Relaxed structures: Co2AgCu

One point defect at a time was put into Co2AgCu: Cu-on-Co antisite (next to 9 Co and 3 Cu); Co-on-Cu antisite. The perfect cell has 36 atoms. Its lattice was held, and the atoms relaxed.

Co2AgCu (Cm), spin-polarized, relaxed in r2SCAN:
{"group": "Cm", "cell": {"a": 4.532, "b": 2.616, "c": 8.694, "beta": 100.01}, "sites": [["Ag", "2a", 0.0002, 0.5, 0.5005], ["Co", "2a", 0.258, 0, 0.7746], ["Co", "2a", 0.4977, 0.5, 0.9931], ["Cu", "2a", 0.2441, 0.5, 0.2318]]}

Co2AgCu (Cm), spin-polarized, relaxed in PBEsol:
{"group": "Cm", "cell": {"a": 4.501, "b": 2.598, "c": 8.577, "beta": 100.07}, "sites": [["Ag", "2a", 0.4997, 0, 0.4987], ["Co", "2a", 0.0023, 0, 0.0075], ["Co", "2a", 0.242, 0.5, 0.2259], ["Cu", "2a", 0.256, 0, 0.7679]]}

A neutral Cu-on-Co antisite (next to 9 Co and 3 Cu) in Co2AgCu (Cm), 36-atom cell, spin-polarized, relaxed in r2SCAN:
36
Lattice="3.9245 6.7974 0 3.9245 -6.7974 0 -2.6163 1.5105 -8.5617" pbc="T T T"
Co -0.009 -2.981 -8.494
Co 2.63 -2.991 -8.491
Co 1.299 -0.75 -8.513
Co 3.906 -0.782 -8.491
Co 0.044 1.504 -8.491
Co 2.577 1.499 -8.494
Co 1.306 3.778 -8.5
Co 2.644 6.007 -8.491
Co 1.308 -2.246 -6.641
Co 0.01 -0.006 -6.637
Co 2.599 -0.01 -6.641
Co -1.279 2.282 -6.636
Co 1.317 2.279 -6.609
Co 3.889 2.286 -6.636
Co 0.01 4.526 -6.617
Co 2.61 4.517 -6.609
Co 1.309 6.764 -6.636
Ag 1.307 -3.777 -4.307
Ag 3.924 -3.776 -4.278
Ag 2.616 -1.51 -4.298
Ag 5.233 -1.51 -4.278
Ag -1.31 0.756 -4.295
Ag 1.308 0.755 -4.273
Ag 3.925 0.757 -4.307
Ag 3.925 5.287 -4.273
Ag 2.617 3.021 -4.248
Cu 3.922 -5.272 -1.985
Cu 2.614 -3.02 -2.003
Cu 5.226 -3.017 -1.984
Cu 1.325 -0.765 -1.982
Cu 3.922 -0.753 -2.003
Cu 6.527 -0.76 -1.985
Cu 2.615 1.505 -1.972
Cu 5.235 1.509 -1.979
Cu 3.928 3.781 -1.972
Cu 0 0 -0.032

A neutral Cu-on-Co antisite (next to 9 Co and 3 Cu) in Co2AgCu (Cm), 36-atom cell, spin-polarized, relaxed in PBEsol:
36
Lattice="3.8976 6.7508 0 3.8976 -6.7508 0 -2.5984 1.5002 -8.4445" pbc="T T T"
Co 2.629 -2.968 -8.376
Co 3.885 -0.793 -8.376
Co 1.296 -0.749 -8.39
Co 0.043 1.509 -8.375
Co 2.554 1.512 -8.38
Co 1.3 3.75 -8.367
Co 3.865 3.783 -8.38
Co 2.612 5.959 -8.375
Co 1.297 -2.243 -6.545
Co 0.008 -0.004 -6.538
Co 2.591 -0.002 -6.545
Co -1.28 2.26 -6.537
Co 1.301 2.252 -6.514
Co 3.874 2.264 -6.537
Co 0.004 4.498 -6.516
Co 2.598 4.498 -6.514
Co 1.301 6.729 -6.537
Ag 1.299 -3.751 -4.249
Ag 0.001 -1.5 -4.222
Ag 2.597 -1.499 -4.242
Ag -1.299 0.75 -4.238
Ag 1.299 0.749 -4.222
Ag 3.898 0.751 -4.249
Ag -0.001 3 -4.23
Ag 2.6 3 -4.217
Ag 1.299 5.252 -4.23
Cu 3.897 -5.236 -1.956
Cu 2.599 -2.998 -1.973
Cu 5.193 -2.998 -1.967
Cu 1.314 -0.759 -1.955
Cu 3.896 -0.752 -1.973
Cu 6.483 -0.757 -1.956
Cu 2.6 1.497 -1.953
Cu 5.196 1.5 -1.963
Cu 3.901 3.75 -1.953
Cu -0.001 0 -0.007

A neutral Co-on-Cu antisite in Co2AgCu (Cm), 36-atom cell, spin-polarized, relaxed in r2SCAN:
36
Lattice="3.9245 6.7974 0 3.9245 -6.7974 0 -2.6163 1.5105 -8.5617" pbc="T T T"
Co 2.621 -3.021 -8.516
Co 1.306 -0.755 -8.515
Co 3.933 -0.76 -8.5
Co -0.002 1.512 -8.51
Co 2.615 1.512 -8.515
Co 5.235 1.506 -8.516
Co 1.308 3.781 -8.5
Co 3.921 3.779 -8.521
Co 2.612 6.04 -8.5
Co 1.304 -2.271 -6.638
Co -0.002 0.002 -6.629
Co 2.619 -0.002 -6.638
Co -1.306 2.265 -6.628
Co 1.305 2.267 -6.629
Co 3.927 2.272 -6.638
Co 0.002 4.53 -6.632
Co 2.62 4.529 -6.632
Co 1.311 6.796 -6.632
Ag 1.308 -3.776 -4.294
Ag 3.924 -3.779 -4.26
Ag 0 -1.51 -4.292
Ag 2.616 -1.511 -4.301
Ag 1.306 0.756 -4.264
Ag 3.924 0.756 -4.301
Ag 6.543 0.757 -4.26
Ag 2.616 3.021 -4.292
Ag 1.308 5.287 -4.291
Cu 2.609 -3.015 -1.991
Cu 5.238 -3.016 -1.987
Cu 1.31 -0.762 -1.989
Cu 3.921 -0.754 -1.996
Cu 6.539 -0.763 -1.987
Cu 2.623 1.513 -1.989
Cu 5.223 1.514 -1.991
Cu 3.925 3.776 -1.99
Co 3.924 -5.287 -1.872

A neutral Co-on-Cu antisite in Co2AgCu (Cm), 36-atom cell, spin-polarized, relaxed in PBEsol:
36
Lattice="3.8976 6.7508 0 3.8976 -6.7508 0 -2.5984 1.5002 -8.4445" pbc="T T T"
Co 2.599 -3.004 -8.409
Co 3.9 -0.752 -8.38
Co 1.295 -0.736 -8.386
Co 0.009 1.495 -8.382
Co 2.584 1.496 -8.386
Co 5.201 1.501 -8.409
Co 1.298 3.751 -8.379
Co 3.897 3.751 -8.414
Co 2.598 6.001 -8.379
Co 1.298 -2.255 -6.551
Co 3.901 2.254 -6.551
Co 0 0.005 -6.527
Co 2.597 0.001 -6.537
Co 1.295 2.248 -6.527
Co -1.299 2.25 -6.538
Co 0.003 4.501 -6.536
Co 2.597 4.501 -6.54
Co 1.3 6.748 -6.536
Ag 2.602 -5.999 -4.205
Ag 1.3 -3.751 -4.248
Ag 3.898 -3.754 -4.205
Ag 0.001 -1.501 -4.245
Ag 2.598 -1.501 -4.248
Ag 1.297 0.751 -4.198
Ag 3.898 0.75 -4.248
Ag 2.6 3 -4.245
Ag 1.3 5.25 -4.238
Cu 2.594 -3.001 -1.966
Cu 5.2 -3.002 -1.962
Cu 1.297 -0.753 -1.963
Cu 6.499 -0.752 -1.962
Cu 3.896 -0.749 -1.972
Cu 2.6 1.504 -1.963
Cu 5.195 1.504 -1.966
Cu 3.898 3.75 -1.965
Co 3.896 -5.25 -1.834
